Relaxed structures from a DFT study of Ge on Hf's site in HfSiO4 (I41/amd)

They can include metastable forms and reference structures, such as a clean host or a free molecule. Learned potentials proposed many of the starting structures, and made any amorphous part.

A periodic cell (GeHf41O168Si42), relaxed in r2SCAN:
252
Lattice="-13.1625 0 5.9708 -6.5812 -13.1625 0 3.2906 3.2906 14.927" pbc="T T T"
O -4.672 -8.228 0.381
Si -3.291 -4.94 0.745
O -6.574 -12.619 1.15
O -6.575 -10.151 1.155
O -9.865 -12.731 1.828
O -3.297 -6.155 1.83
O -3.285 -3.724 1.827
Si -6.577 -11.41 2.236
Si -6.575 -5.048 2.235
Hf -3.284 -1.646 2.234
O -5.36 -1.676 2.645
O -1.206 -1.614 2.644
O -7.778 -8.231 2.688
O -5.388 -8.229 2.687
O -11.943 -11.521 3.32
O -7.792 -11.454 3.316
O -5.364 -11.452 3.32
O -7.79 -5.005 3.317
O -5.361 -5.003 3.318
Hf -9.869 -11.517 3.731
Hf -9.867 -4.937 3.734
Hf -3.282 -4.937 3.73
Si -6.575 -1.663 3.726
Si -6.584 -8.229 3.797
O -9.863 -2.865 4.147
O -3.281 -2.861 4.14
O -3.286 -0.429 4.141
O -9.88 -9.441 4.155
O -9.879 -7.013 4.153
O -3.295 -7.014 4.152
O -13.185 -9.438 4.819
O -13.185 -7.015 4.819
O -6.576 -2.877 4.807
O -6.577 -0.44 4.801
O 0.007 -0.415 4.808
O -6.588 -9.445 4.856
O -6.587 -7.011 4.854
Hf -13.166 -11.521 5.219
Hf -6.579 -11.518 5.237
Si -9.904 -8.226 5.24
Hf -13.163 -4.922 5.227
Hf -6.575 -4.937 5.235
Si -9.864 -1.644 5.223
Si -3.282 -1.645 5.222
O -17.667 -11.512 5.632
O -15.236 -11.517 5.637
O -11.091 -11.512 5.635
O -8.656 -11.52 5.635
O -11.087 -4.936 5.64
O -8.653 -4.933 5.638
O -4.497 -4.931 5.636
O -2.062 -4.937 5.634
O -15.364 -8.225 6.317
O -11.126 -8.223 6.312
O -8.678 -8.225 6.312
O -4.51 -8.228 6.314
O -11.081 -1.632 6.304
O -8.648 -1.644 6.303
O -4.501 -1.647 6.298
O -2.064 -1.644 6.299
Si -16.455 -11.513 6.715
Si -9.874 -11.514 6.715
Hf -13.206 -8.218 6.709
Si -9.871 -4.933 6.719
Si -3.277 -4.936 6.716
Hf -13.154 -1.597 6.715
Hf -6.575 -1.645 6.718
Hf -6.591 -8.227 6.752
O -13.178 -10.294 7.128
O -6.585 -10.307 7.145
O -13.173 -6.137 7.13
O -6.581 -6.147 7.14
O -13.155 -3.693 7.131
O -6.576 -3.716 7.129
O -6.579 0.433 7.123
O 0.006 0.424 7.134
O -16.463 -10.298 7.799
O -9.873 -10.298 7.795
O -3.28 -6.156 7.79
O -9.871 -6.148 7.8
O -9.869 -3.715 7.797
O -3.276 -3.716 7.79
O -9.87 0.435 7.8
O -3.29 0.43 7.789
Si -13.164 -11.513 8.206
Hf -16.467 -8.227 8.224
Hf -9.884 -8.224 8.216
Hf -3.283 -8.229 8.213
Si -13.155 -4.915 8.208
Si -6.576 -4.928 8.215
Hf -9.863 -1.641 8.209
Hf -3.281 -1.645 8.208
Si 0.003 1.636 8.219
O -14.392 -8.222 8.613
O -11.961 -8.221 8.613
O -7.8 -8.223 8.633
O -5.369 -8.226 8.631
O -1.201 -1.651 8.619
O -11.942 -1.611 8.614
O -7.79 -1.644 8.622
O -5.361 -1.645 8.62
O -14.38 -11.511 9.286
O -11.946 -11.51 9.284
O -14.372 -4.928 9.288
O -11.938 -4.928 9.291
O -7.791 -4.927 9.292
O -5.354 -4.93 9.283
O -1.215 1.638 9.294
O 1.222 1.636 9.294
Hf -16.451 -11.517 9.703
Hf -9.869 -11.515 9.701
Si -13.172 -8.223 9.696
Si -6.583 -8.227 9.715
Hf -9.855 -4.934 9.708
Hf -3.273 -4.938 9.699
Si 0.014 -1.65 9.703
Si -13.154 -1.629 9.698
Si -6.574 -1.644 9.704
O -16.461 -9.44 10.122
O -9.873 -9.44 10.116
O -9.869 -7.008 10.119
O -3.281 -7.024 10.102
O -9.866 -2.859 10.113
O -3.279 -2.851 10.105
O -9.867 -0.428 10.119
O -3.284 -0.422 10.093
O -13.168 -9.44 10.776
O -6.584 -9.448 10.785
O -13.167 -7.007 10.775
O -6.579 -7.01 10.794
O -13.152 -2.851 10.772
O -6.573 -2.859 10.788
O -6.582 -0.423 10.777
O 0.016 -0.431 10.779
Si -16.455 -8.228 11.207
Si -9.863 -8.226 11.198
Si -3.283 -8.242 11.18
Hf -13.144 -4.933 11.192
Hf -6.542 -4.935 11.201
Si -9.86 -1.647 11.198
Si -3.282 -1.631 11.181
Hf -6.576 1.644 11.193
Hf 0.005 1.641 11.199
O -17.667 -11.526 11.609
O -15.234 -11.516 11.606
O -11.06 -4.936 11.617
O -8.621 -4.937 11.617
O -4.484 -4.94 11.565
O -2.066 -4.941 11.561
O -4.502 1.637 11.607
O -2.071 1.637 11.609
O 2.083 1.649 11.609
O -4.504 -8.268 12.253
O -15.233 -8.229 12.278
O -11.079 -8.226 12.278
O -8.646 -8.228 12.278
O -11.076 -1.651 12.278
O -8.643 -1.653 12.277
O -4.504 -1.6 12.251
O -2.06 -1.599 12.25
Hf -13.153 -8.227 12.686
Hf -6.566 -8.225 12.694
Si -9.835 -4.943 12.692
Si -3.275 -4.937 12.672
Hf 0 -1.651 12.688
Hf -13.151 -1.648 12.689
Hf -6.563 -1.649 12.69
Si -9.867 1.639 12.688
Si -3.286 1.631 12.692
O -13.153 -10.304 13.101
O -6.578 -10.302 13.104
O -13.139 -6.153 13.092
O -6.484 -6.151 13.121
O -13.138 -3.722 13.091
O -6.484 -3.723 13.12
O -6.58 0.426 13.098
O 0.013 0.426 13.102
O -3.277 -3.657 13.636
O -3.278 -6.207 13.651
O -16.452 -10.306 13.763
O -9.865 -10.315 13.773
O -9.826 -6.155 13.779
O -9.825 -3.732 13.781
O -9.862 0.422 13.767
O -3.285 0.418 13.778
Hf -3.283 -8.173 14.145
Hf -3.282 -1.7 14.145
Hf -9.858 -8.244 14.183
Si -13.129 -4.939 14.175
Si -6.421 -4.937 14.206
Hf -9.855 -1.652 14.184
Si -6.574 1.64 14.179
Si 0.007 1.643 14.181
O -14.364 -8.227 14.589
O -11.932 -8.226 14.592
O -7.784 -8.227 14.597
O -5.352 -8.219 14.595
O -11.931 -1.656 14.594
O -7.783 -1.654 14.597
O -5.351 -1.655 14.593
O -1.213 -1.655 14.59
O -14.35 -4.937 15.247
O -11.908 -4.941 15.25
O -7.658 -4.94 15.283
O -5.186 -4.937 15.312
O -7.79 1.638 15.26
O -5.358 1.627 15.259
O -1.209 1.631 15.262
O 1.223 1.655 15.264
Si -13.148 -8.229 15.672
Si -6.566 -8.223 15.675
Hf -9.833 -4.947 15.668
Si -6.565 -1.654 15.675
Hf -9.867 1.638 15.674
Hf -3.285 1.595 15.672
Ge -3.287 -4.941 15.944
O -16.445 -9.455 16.067
O -9.863 -9.469 16.089
O -9.85 -7.023 16.085
O -3.285 -3.018 16.081
O -9.849 -2.875 16.09
O -3.283 -0.547 16.078
O -9.862 -0.44 16.088
O -13.146 -9.451 16.745
O -13.146 -7.015 16.756
O -6.565 -7.009 16.761
O -13.146 -2.865 16.756
O -6.563 -2.869 16.76
O -6.572 -0.439 16.758
Si -9.866 -8.245 17.162
Hf -13.168 -4.94 17.164
Hf -6.568 -4.938 17.186
Si -9.865 -1.656 17.168
Hf -6.577 1.642 17.163
O -11.091 -4.942 17.577
O -8.653 -4.941 17.581
O -8.649 1.645 17.58
O -4.497 1.609 17.569
O -15.224 -8.27 18.221
O -11.083 -8.232 18.244
O -11.082 -1.654 18.248
O -8.65 -1.655 18.251
Hf -13.163 -8.226 18.657
Si -9.883 -4.937 18.657
Si -9.865 1.656 18.663
O -13.237 -6.153 19.086
O -13.239 -3.724 19.084
O -6.566 2.858 19.065
O -9.866 0.44 19.744
O -9.864 2.87 19.748
Si -13.31 -4.938 20.169
O -11.944 -1.647 20.566

A periodic cell (GeHf41O168Si42, charge +2), relaxed in r2SCAN:
252
Lattice="-13.1625 0 5.9708 -6.5812 -13.1625 0 3.2906 3.2906 14.927" pbc="T T T"
Si -3.297 -4.956 0.754
O -6.585 -12.611 1.146
O -6.607 -10.115 1.152
O -9.877 -12.719 1.834
O -3.286 -3.727 1.822
O -3.336 -6.165 1.855
Si -6.589 -11.398 2.229
Si -6.602 -5.031 2.229
Hf -3.287 -1.64 2.231
O -5.4 -8.203 2.568
O -5.367 -1.659 2.646
O -1.21 -1.612 2.636
O -7.809 -8.221 2.754
O -11.952 -11.495 3.327
O -7.801 -11.436 3.312
O -5.372 -11.446 3.306
O -7.803 -4.987 3.318
O -5.375 -4.994 3.295
Hf -9.875 -11.517 3.736
Hf -9.874 -4.927 3.736
Hf -3.296 -4.91 3.73
Si -6.58 -1.653 3.732
Si -6.528 -8.216 3.797
O -9.869 -2.861 4.147
O -3.291 -2.851 4.132
O -3.291 -0.421 4.138
O -9.893 -9.434 4.156
O -9.892 -7.009 4.157
O -3.279 -7.012 4.186
O -13.226 -9.425 4.843
O -6.515 -9.437 4.835
O -13.231 -7.027 4.836
O -6.522 -6.999 4.837
O -6.578 -2.869 4.808
O -6.587 -0.43 4.804
O 0.006 -0.409 4.797
Hf -13.176 -11.526 5.226
Hf -6.58 -11.516 5.229
Si -9.862 -8.222 5.238
Hf -13.17 -4.923 5.227
Hf -6.579 -4.923 5.234
Si -9.869 -1.64 5.224
Si -3.289 -1.637 5.218
O -17.689 -11.478 5.639
O -15.256 -11.477 5.641
O -11.097 -11.503 5.642
O -8.66 -11.51 5.631
O -11.094 -4.942 5.641
O -8.656 -4.936 5.635
O -4.5 -4.925 5.621
O -2.063 -4.93 5.623
O -11.09 -8.221 6.31
O -8.642 -8.222 6.305
O -4.494 -8.225 6.339
O -11.087 -1.633 6.301
O -8.652 -1.64 6.305
O -4.506 -1.637 6.296
O -2.069 -1.639 6.29
O -15.764 -8.212 6.37
Si -16.474 -11.48 6.723
Si -9.874 -11.508 6.717
Hf -13.093 -8.222 6.701
Si -9.873 -4.934 6.717
Si -3.28 -4.934 6.699
Hf -13.159 -1.616 6.721
Hf -6.576 -1.641 6.722
Hf -6.562 -8.22 6.76
O -13.181 -10.28 7.134
O -6.585 -10.296 7.135
O -13.175 -6.157 7.128
O -6.574 -6.144 7.137
O -13.168 -3.708 7.122
O -6.575 -3.715 7.131
O -6.587 0.444 7.122
O 0.005 0.437 7.119
O -16.51 -10.265 7.821
O -9.867 -10.289 7.795
O -9.867 -6.153 7.796
O -3.283 -6.15 7.785
O -9.87 -3.715 7.792
O -3.285 -3.717 7.777
O -3.292 0.438 7.797
O -9.876 0.455 7.795
Si -13.168 -11.507 8.21
Hf -9.841 -8.222 8.23
Hf -3.274 -8.238 8.228
Si -13.165 -4.927 8.201
Si -6.574 -4.928 8.216
Hf -9.864 -1.637 8.2
Hf -3.282 -1.637 8.194
Si 0 1.645 8.21
Hf -16.374 -8.217 8.368
O -14.345 -8.224 8.584
O -11.929 -8.225 8.606
O -7.782 -8.211 8.633
O -5.359 -8.227 8.634
O -11.946 -1.612 8.603
O -7.789 -1.634 8.624
O -5.358 -1.65 8.619
O -1.206 -1.622 8.598
O -14.388 -11.506 9.285
O -11.949 -11.509 9.286
O -14.384 -4.94 9.276
O -11.945 -4.932 9.279
O -7.789 -4.929 9.294
O -5.356 -4.932 9.296
O -1.217 1.64 9.289
O 1.219 1.644 9.286
Hf -3.276 -4.934 9.642
Hf -16.462 -11.535 9.706
Si -13.131 -8.226 9.698
Si -6.569 -8.218 9.72
Hf -9.862 -4.931 9.697
Si -13.157 -1.624 9.689
Si -6.571 -1.645 9.703
Si 0.01 -1.629 9.677
Hf -3.289 1.644 9.702
O -9.859 -9.44 10.116
O -9.856 -7.009 10.116
O -3.317 -7.022 10.124
O -9.865 -2.859 10.104
O -3.244 -2.864 10.088
O -9.869 -0.431 10.107
O -3.309 -0.432 10.12
O -16.442 -9.434 10.156
O -13.159 -9.442 10.771
O -6.599 -9.444 10.78
O -13.157 -7.007 10.762
O -6.561 -7.002 10.798
O -6.577 -2.859 10.79
O -13.157 -2.849 10.757
O -6.552 -0.432 10.788
O 0.01 -0.423 10.773
Si -3.295 -8.27 11.177
Si -9.855 -8.225 11.198
Hf -13.148 -4.928 11.175
Hf -6.567 -4.929 11.201
Si -3.271 -1.662 11.179
Si -9.863 -1.649 11.188
Hf -6.577 1.643 11.194
Hf 0.005 1.656 11.189
Si -16.437 -8.224 11.25
O -2.052 -5.031 11.482
O -17.665 -11.53 11.599
O -15.231 -11.53 11.603
O -11.063 -4.934 11.599
O -8.624 -4.933 11.612
O -4.481 -4.811 11.613
O -4.502 1.646 11.612
O -2.069 1.64 11.61
O 2.077 1.637 11.604
O -4.522 -8.351 12.236
O -15.213 -8.226 12.299
O -11.074 -8.228 12.273
O -8.643 -8.224 12.281
O -4.46 -1.736 12.305
O -11.078 -1.647 12.266
O -8.644 -1.65 12.269
O -2.063 -1.617 12.27
Si -3.236 -5.129 12.568
Hf -13.141 -8.228 12.69
Hf -6.569 -8.233 12.694
Si -9.847 -4.936 12.679
Hf -6.58 -1.652 12.688
Hf -13.155 -1.637 12.67
Hf 0.016 -1.614 12.656
Si -9.867 1.636 12.682
Si -3.284 1.658 12.685
O -13.153 -10.308 13.097
O -6.589 -10.302 13.102
O -13.131 -6.153 13.068
O -6.495 -6.151 13.12
O -13.133 -3.712 13.067
O -6.519 -3.721 13.13
O -6.56 0.417 13.101
O 0.002 0.428 13.107
O -3.381 -6.342 13.54
O -2.808 -3.869 13.695
O -16.448 -10.308 13.754
O -9.862 -10.307 13.781
O -9.836 -6.148 13.768
O -9.835 -3.727 13.769
O -9.863 0.422 13.764
O -3.286 0.43 13.772
Hf -3.304 -8.257 14.135
Si -13.129 -4.932 14.134
Hf -9.857 -8.228 14.179
Si -6.467 -4.941 14.199
Hf -9.862 -1.648 14.174
Hf -3.272 -1.574 14.161
Si -6.57 1.637 14.178
Si -0.001 1.649 14.182
O -14.362 -8.224 14.597
O -11.929 -8.232 14.585
O -7.793 -8.216 14.601
O -5.364 -8.23 14.594
O -7.778 -1.656 14.589
O -5.341 -1.665 14.593
O -1.23 -1.675 14.603
O -11.933 -1.635 14.575
O -1.947 -4.571 14.694
O -14.351 -4.931 15.201
O -11.917 -4.937 15.226
O -7.686 -4.946 15.289
O -5.203 -4.912 15.283
O -7.786 1.634 15.258
O -5.352 1.629 15.258
O -1.219 1.635 15.264
O 1.216 1.659 15.263
Hf -9.85 -4.943 15.645
Si -13.141 -8.237 15.669
Si -6.576 -8.216 15.677
Si -6.566 -1.66 15.673
Hf -9.868 1.63 15.663
Hf -3.29 1.648 15.695
O -16.436 -9.464 16.049
O -9.87 -9.446 16.098
O -9.862 -7.007 16.085
Ge -3.519 -4.935 16.093
O -3.386 -3 16.064
O -9.857 -2.882 16.085
O -3.288 -0.525 16.066
O -9.859 -0.446 16.081
O -13.137 -9.454 16.747
O -13.133 -7.018 16.744
O -13.156 -2.854 16.709
O -6.562 -6.989 16.754
O -6.569 -2.881 16.754
O -6.572 -0.445 16.756
Hf -13.155 -4.936 17.073
Si -9.875 -8.221 17.17
Hf -6.657 -4.933 17.222
Si -9.863 -1.661 17.16
Hf -6.583 1.639 17.161
O -11.117 -4.951 17.566
O -8.689 -4.937 17.599
O -8.652 1.632 17.577
O -4.501 1.622 17.572
O -15.228 -8.31 18.21
O -11.083 -1.653 18.239
O -11.093 -8.214 18.252
O -8.656 -1.668 18.252
Hf -13.175 -8.235 18.652
Si -9.928 -4.939 18.663
Si -9.87 1.63 18.654
O -13.33 -6.14 19.045
O -13.228 -3.687 18.978
O -6.575 2.866 19.071
O -9.877 0.419 19.739
O -9.867 2.836 19.749
Si -13.421 -4.876 20.022
O -11.96 -1.672 20.562

A periodic cell (GeHf41O168Si42, charge -2), relaxed in r2SCAN:
252
Lattice="-13.1625 0 5.9708 -6.5812 -13.1625 0 3.2906 3.2906 14.927" pbc="T T T"
O -4.373 -8.225 0.383
Si -3.288 -4.935 0.747
O -6.581 -10.437 1.111
O -6.58 -12.837 1.216
O -9.863 -12.74 1.822
O -3.271 -6.136 1.841
O -3.298 -3.713 1.823
Si -6.581 -11.574 2.239
Si -6.582 -4.881 2.239
Hf -3.29 -1.645 2.242
O -1.223 -1.68 2.662
O -5.357 -1.611 2.662
O -7.884 -8.226 2.826
O -5.273 -8.227 2.828
O -11.95 -11.529 3.318
O -7.794 -11.537 3.333
O -7.797 -4.917 3.332
O -5.368 -4.918 3.332
Hf -9.871 -11.51 3.731
Hf -9.873 -4.944 3.731
Hf -3.294 -4.943 3.732
Si -6.579 -1.631 3.732
Si -6.579 -8.227 3.755
O -9.871 -2.863 4.142
O -3.295 -2.864 4.15
O -3.284 -0.428 4.148
O -9.913 -9.462 4.174
O -9.914 -6.992 4.174
O -3.243 -6.992 4.177
O -13.124 -9.447 4.802
O -13.124 -7.004 4.803
O -6.579 -2.85 4.81
O -6.582 -0.422 4.821
O -0.003 -0.441 4.811
O -6.577 -9.447 4.854
O -6.579 -7.008 4.854
Hf -13.159 -11.511 5.224
Hf -6.582 -11.512 5.223
Si -9.875 -8.227 5.223
Hf -13.16 -4.941 5.221
Hf -6.584 -4.941 5.223
Si -9.871 -1.65 5.224
Si -3.29 -1.645 5.225
O -17.651 -11.535 5.623
O -15.226 -11.514 5.645
O -11.09 -11.532 5.643
O -8.654 -11.518 5.644
O -11.091 -4.921 5.644
O -8.657 -4.933 5.644
O -4.509 -4.934 5.644
O -2.071 -4.924 5.647
O -15.137 -8.228 6.248
O -11.076 -8.228 6.325
O -8.657 -8.227 6.306
O -4.496 -8.227 6.309
O -11.083 -1.662 6.306
O -8.654 -1.648 6.303
O -4.506 -1.643 6.305
O -2.074 -1.648 6.306
Si -16.45 -11.52 6.717
Si -9.872 -11.52 6.717
Hf -13.146 -8.229 6.725
Hf -6.579 -8.227 6.715
Si -9.874 -4.934 6.719
Si -3.292 -4.933 6.72
Hf -13.164 -1.664 6.708
Hf -6.583 -1.644 6.711
O -13.148 -10.307 7.132
O -6.581 -10.304 7.145
O -13.151 -6.157 7.133
O -6.587 -6.151 7.142
O -13.165 -3.733 7.127
O -6.587 -3.716 7.129
O -6.582 0.424 7.136
O 0.001 0.425 7.132
O -16.435 -10.32 7.813
O -9.871 -10.305 7.8
O -9.874 -6.151 7.799
O -3.292 -6.153 7.795
O -9.868 -3.721 7.803
O -3.295 -3.715 7.796
O -9.874 0.419 7.791
O -3.29 0.427 7.796
Si -13.161 -11.52 8.212
Hf -16.491 -8.227 8.194
Hf -9.872 -8.228 8.206
Hf -3.29 -8.227 8.21
Si -13.162 -4.942 8.21
Si -6.588 -4.931 8.21
Hf -9.877 -1.646 8.211
Hf -3.292 -1.645 8.214
Si 0.001 1.639 8.213
O -14.376 -8.231 8.615
O -11.939 -8.23 8.642
O -7.801 -8.227 8.623
O -5.365 -8.231 8.625
O -11.939 -1.681 8.636
O -7.8 -1.648 8.619
O -5.368 -1.643 8.62
O -1.215 -1.643 8.621
O -18.529 -11.538 9.303
O -14.373 -11.524 9.293
O -11.944 -11.517 9.291
O -14.374 -4.932 9.294
O -11.945 -4.94 9.288
O -7.802 -4.931 9.291
O -5.368 -4.929 9.279
O -1.217 1.635 9.291
O 1.217 1.642 9.292
Hf -16.454 -11.51 9.703
Si -13.173 -8.231 9.702
Si -6.584 -8.23 9.7
Hf -9.873 -4.936 9.708
Hf -3.293 -4.936 9.706
Si -13.164 -1.66 9.703
Si -6.585 -1.643 9.699
Si 0.002 -1.643 9.7
Hf -3.29 1.644 9.703
O -16.406 -9.462 10.147
O -9.865 -9.445 10.117
O -9.868 -7.011 10.116
O -3.292 -7.02 10.112
O -9.867 -2.863 10.121
O -3.292 -2.85 10.111
O -9.868 -0.43 10.113
O -3.292 -0.424 10.102
O -6.596 -9.45 10.773
O -13.168 -9.446 10.785
O -13.169 -7.014 10.784
O -6.584 -7.011 10.775
O -13.162 -2.869 10.791
O -6.586 -2.859 10.775
O -6.593 -0.425 10.774
O 0.013 -0.424 10.774
Si -16.44 -8.227 11.197
Si -9.87 -8.228 11.195
Si -3.29 -8.239 11.195
Hf -13.167 -4.939 11.193
Hf -6.577 -4.935 11.196
Si -9.869 -1.642 11.195
Si -3.291 -1.633 11.196
Hf -6.584 1.641 11.196
Hf 0.001 1.643 11.2
O -17.669 -11.524 11.613
O -15.233 -11.531 11.615
O -11.097 -4.938 11.6
O -8.668 -4.937 11.61
O -4.511 -4.934 11.566
O -2.073 -4.935 11.565
O -4.508 1.643 11.607
O -2.077 1.64 11.606
O 2.077 1.653 11.606
O -4.527 -8.275 12.243
O -4.526 -1.599 12.245
O -2.057 -1.598 12.246
O -15.23 -8.227 12.291
O -11.091 -8.23 12.267
O -8.656 -8.224 12.275
O -11.089 -1.638 12.27
O -8.656 -1.641 12.277
Hf -13.162 -8.228 12.689
Hf -6.573 -8.225 12.687
Si -9.888 -4.936 12.688
Si -3.291 -4.936 12.665
Hf -13.161 -1.645 12.683
Hf -6.574 -1.646 12.687
Hf -0.008 -1.648 12.688
Si -9.871 1.64 12.688
Si -3.292 1.637 12.69
O -13.163 -10.301 13.101
O -6.591 -10.304 13.097
O -13.162 -6.153 13.098
O -6.599 -6.15 13.086
O -13.158 -3.719 13.101
O -6.601 -3.72 13.085
O -6.589 0.433 13.098
O 0.009 0.432 13.097
O -3.292 -6.244 13.589
O -3.291 -3.63 13.593
O -16.452 -10.305 13.765
O -9.874 -10.293 13.754
O -9.909 -6.158 13.756
O -9.909 -3.712 13.755
O -9.874 0.426 13.77
O -3.291 0.432 13.775
Hf -9.872 -8.221 14.178
Hf -3.29 -8.187 14.196
Si -13.167 -4.936 14.178
Si -6.637 -4.935 14.178
Hf -3.291 -1.684 14.195
Hf -9.873 -1.649 14.181
Si -6.583 1.646 14.181
Si -0.001 1.645 14.18
O -14.376 -8.23 14.596
O -11.948 -8.228 14.588
O -7.807 -8.222 14.599
O -5.383 -8.245 14.577
O -11.948 -1.642 14.588
O -7.807 -1.647 14.599
O -5.383 -1.627 14.578
O -1.199 -1.627 14.579
O -14.387 -4.936 15.243
O -7.9 -4.934 15.198
O -11.96 -4.937 15.264
O -5.5 -4.932 15.307
O -7.801 1.646 15.258
O 1.214 1.633 15.259
O -5.369 1.656 15.259
O -1.215 1.657 15.259
Si -13.159 -8.228 15.674
Si -6.583 -8.228 15.673
Hf -9.889 -4.934 15.686
Ge -3.289 -4.931 15.675
Si -6.584 -1.641 15.673
Hf -9.871 1.645 15.674
Hf -3.291 1.662 15.665
O -3.291 -2.728 16.038
O -16.452 -9.448 16.071
O -9.876 -9.431 16.08
O -9.885 -7.008 16.087
O -9.886 -2.853 16.084
O -9.877 -0.424 16.088
O -3.291 -0.33 16.141
O -13.151 -9.447 16.748
O -13.16 -7.01 16.748
O -13.163 -2.86 16.746
O -6.578 -0.417 16.746
O -6.598 -7.026 16.766
O -6.6 -2.842 16.767
Hf -6.54 -4.935 17.148
Si -9.876 -8.223 17.167
Hf -13.169 -4.936 17.168
Si -9.877 -1.64 17.167
Hf -6.576 1.648 17.169
O -11.083 -4.933 17.593
O -8.649 -4.934 17.561
O -8.654 1.65 17.577
O -4.511 1.677 17.589
O -15.219 -8.274 18.216
O -11.089 -8.225 18.249
O -11.091 -1.646 18.247
O -8.659 -1.632 18.243
Hf -13.17 -8.226 18.66
Si -9.847 -4.934 18.655
Si -9.87 1.655 18.661
O -13.148 -6.151 19.059
O -13.148 -3.721 19.059
O -6.578 2.857 19.074
O -9.873 0.423 19.726
O -9.87 2.859 19.747
Si -13.108 -4.936 20.152
O -11.938 -1.65 20.57
